Crystal record: Gd4AgHg2Ga (Pmmm)

This crystal was modelled from Gd4AuHg2Ga (Pmmm; itself made from Gd2AgZn by substitution) by replacing Au by Ag.

The DFT code relaxed the cell in PBEsol, with the DFT code's soft PAW datasets, plane waves to 420 eV, Gaussian smearing of 0.1 eV. A copy was also relaxed with the hybrid HSE06 and the machine-learned potential PET-OMat-S.

Computing times, on virtual CPUs of a shared AMD EPYC server
Method | k-points | One run
PBEsol | 10×5×5 | 2.5 min on 1 CPU
HSE06 | 8×4×4 | 1.8 min on 12 CPUs
PET-OMat-S | n/a | under 1 s on 1 CPU
One run is the wall time to compute the 8-atom cell from scratch, at fixed geometry with those k-points, plus any analysis of its bands, orbitals and charges, which differs between methods.

PBEsol: Without U the 4f levels lie too near the Fermi level. HSE06: An open 4f shell can settle in one of several states, which need not be the lowest. HSE06 tends to make a metal's bands too wide and its moments too large, so a GGA is often nearer to measurement. The density of states is a broadened average over interpolated bands, and can be 20% or more from the value at the Fermi level itself. Bulk Gd4AgHg2Ga was computed with parallel spins. At its relaxed geometry under PBEsol, the lower of two antiparallel starts ends within 15 meV per magnetic atom, so the true order is left open.

Property | PBEsol | HSE06 | PET-OMat-S
Formation energy (eV/atom) | −0.532 | −0.484 | −0.497
Spin moment per atom (μB) | 3.67 | 3.77 | n/a
Volume per atom (Å³) | 24.09 | 25.42 | 25.45
Bulk modulus (GPa) | 67 | n/a | 57
Density of states at E_F (states/eV per atom) | 1.05 | 0.64 | n/a
Shear modulus (GPa) | 22 | n/a | 24
Debye temperature from elasticity (K) | 168 | n/a | 175
Highest phonon at Γ (cm⁻¹) | 142 | n/a | 132

It has no band gap in PBEsol, and the states at the Fermi level are mainly Gd d and Gd f. It has none in HSE06 either.

At 0 K, PBEsol finds no imaginary vibration at the zone centre.

The crystal is orthorhombic (Pmmm). Its primitive cell in POSCAR format:
Gd4AgHg2Ga
1.0
3.6209 0 0
0 7.3049 0
0 0 7.2875
Ga Gd Ag Hg
1 4 1 2
Direct
0.5 0 0.5
0 0.7531 0.2596
0 0.7531 0.7404
0 0.2469 0.2596
0 0.2469 0.7404
0.5 0.5 0.5
0.5 0.5 0
0.5 0 0